Relaxed structures: TiSSe

A uniaxial stress strained a sheet of TiSSe in its plane, at right angles to a shortest lattice vector. Positive strain is tensile. The atoms and the rest of the lattice relaxed, so that the only stress is the imposed one.

A sheet of TiSSe, -2.4% uniaxial strain in its plane, at right angles to a shortest lattice vector, relaxed in PBEsol (Quantum ESPRESSO):
6
Lattice="5.7744 0 0 0 3.42 0 0 0 16.0991" pbc="T T F"
Se 0.481 2.565 6.458
S 3.393 0.855 6.641
Ti 4.294 2.565 8.034
Ti 1.48 0.855 8.066
S 2.381 2.565 9.458
Se 5.294 0.855 9.641

A sheet of TiSSe, -1.2% uniaxial strain in its plane, at right angles to a shortest lattice vector, relaxed in PBEsol (Quantum ESPRESSO):
6
Lattice="5.8454 0 0 0 3.411 0 0 0 16.0991" pbc="T T F"
Se 0.48 2.558 6.466
S 3.428 0.853 6.648
Ti 4.346 2.558 8.034
Ti 1.5 0.853 8.065
S 2.417 2.558 9.451
Se 5.365 0.853 9.633

A sheet of TiSSe, +1.2% uniaxial strain in its plane, at right angles to a shortest lattice vector, relaxed in PBEsol (Quantum ESPRESSO):
6
Lattice="5.9874 0 0 0 3.3932 0 0 0 16.0991" pbc="T T F"
Se 0.479 2.545 6.481
S 3.499 0.848 6.659
Ti 4.448 2.545 8.035
Ti 1.539 0.848 8.064
S 2.489 2.545 9.44
Se 5.508 0.848 9.618

A sheet of TiSSe, +2.4% uniaxial strain in its plane, at right angles to a shortest lattice vector, relaxed in PBEsol (Quantum ESPRESSO):
6
Lattice="6.0584 0 0 0 3.3843 0 0 0 16.0991" pbc="T T F"
Se 0.479 2.538 6.488
S 3.535 0.846 6.665
Ti 4.499 2.538 8.037
Ti 1.559 0.846 8.062
S 2.524 2.538 9.434
Se 5.579 0.846 9.611

A sheet of TiSSe, +2.4% uniaxial strain in its plane, at right angles to a shortest lattice vector, other dimensions held, relaxed in PBEsol (Quantum ESPRESSO):
6
Lattice="6.0584 0 0 0 3.4019 0 0 0 16.0991" pbc="T T F"
Se 0.481 2.551 6.492
S 3.537 0.85 6.669
Ti 4.499 2.551 8.036
Ti 1.559 0.85 8.063
S 2.521 2.551 9.43
Se 5.577 0.85 9.607
